Relaxed structures: Ag5Cu3

In Ag5Cu3, every Cu atom was replaced by Ni, Zn, Pd or Au. Each began in the structure of Ag5Cu3, and the atoms and the lattice relaxed within its symmetry.

Ag5Ni3 (Amm2), spin-polarized, relaxed in PBEsol (Quantum ESPRESSO):
{"group": "Amm2", "cell": {"a": 2.762, "b": 5.648, "c": 14.689}, "sites": [["Ag", "2a", 0, 0, 0.2789], ["Ag", "2a", 0, 0, 0.4934], ["Ag", "2a", 0, 0, 0.7632], ["Ag", "4e", 0.5, 0.2409, 0.1276], ["Ni", "2a", 0, 0, 0.9974], ["Ni", "4e", 0.5, 0.2153, 0.8918]]}

Ag5Zn3 (Amm2), relaxed in r2SCAN (VASP):
{"group": "Amm2", "cell": {"a": 2.882, "b": 5.762, "c": 15.507}, "sites": [["Ag", "2a", 0, 0, 0.2699], ["Ag", "2a", 0, 0, 0.4982], ["Ag", "2a", 0, 0, 0.7626], ["Ag", "4e", 0.5, 0.2461, 0.1306], ["Zn", "2a", 0, 0, 0.0074], ["Zn", "4e", 0.5, 0.2355, 0.8862]]}

Ag5Zn3 (Amm2), relaxed in PBEsol (Quantum ESPRESSO):
{"group": "Amm2", "cell": {"a": 2.863, "b": 5.707, "c": 15.272}, "sites": [["Ag", "2a", 0, 0, 0.269], ["Ag", "2a", 0, 0, 0.4983], ["Ag", "2a", 0, 0, 0.7629], ["Ag", "4e", 0.5, 0.2467, 0.1308], ["Zn", "2a", 0, 0, 0.0082], ["Zn", "4e", 0.5, 0.2366, 0.8859]]}

Ag5Pd3 (Amm2), relaxed in PBEsol (Quantum ESPRESSO):
{"group": "Amm2", "cell": {"a": 2.807, "b": 5.616, "c": 16.035}, "sites": [["Ag", "2a", 0, 0, 0.2632], ["Ag", "2a", 0, 0, 0.506], ["Ag", "2a", 0, 0, 0.7607], ["Ag", "4e", 0.5, 0.2477, 0.1323], ["Pd", "2a", 0, 0, 0.0064], ["Pd", "4e", 0.5, 0.2466, 0.8854]]}

Ag5Au3 (Amm2), relaxed in PBEsol (Quantum ESPRESSO):
{"group": "Amm2", "cell": {"a": 2.884, "b": 5.765, "c": 16.117}, "sites": [["Ag", "2a", 0, 0, 0.2594], ["Ag", "2a", 0, 0, 0.5092], ["Ag", "2a", 0, 0, 0.7578], ["Ag", "4e", 0.5, 0.2498, 0.1341], ["Au", "2a", 0, 0, 0.01], ["Au", "4e", 0.5, 0.2499, 0.8836]]}

Ag5Pd3 (Amm2), held on the lattice of Ag5Cu3, relaxed in r2SCAN (VASP):
{"group": "Amm2", "cell": {"a": 2.866, "b": 5.773, "c": 14.663}, "sites": [["Ag", "2a", 0, 0, 0.2627], ["Ag", "2a", 0, 0, 0.5063], ["Ag", "2a", 0, 0, 0.76], ["Ag", "4e", 0.5, 0.2475, 0.1328], ["Pd", "2a", 0, 0, 0.0072], ["Pd", "4e", 0.5, 0.2461, 0.885]]}

Ag5Pd3 (Amm2), held on the lattice of Ag5Cu3, relaxed in PBEsol (Quantum ESPRESSO):
{"group": "Amm2", "cell": {"a": 2.834, "b": 5.703, "c": 14.541}, "sites": [["Ag", "2a", 0, 0, 0.2621], ["Ag", "2a", 0, 0, 0.5068], ["Ag", "2a", 0, 0, 0.76], ["Ag", "4e", 0.5, 0.2478, 0.133], ["Pd", "2a", 0, 0, 0.0071], ["Pd", "4e", 0.5, 0.2468, 0.8849]]}
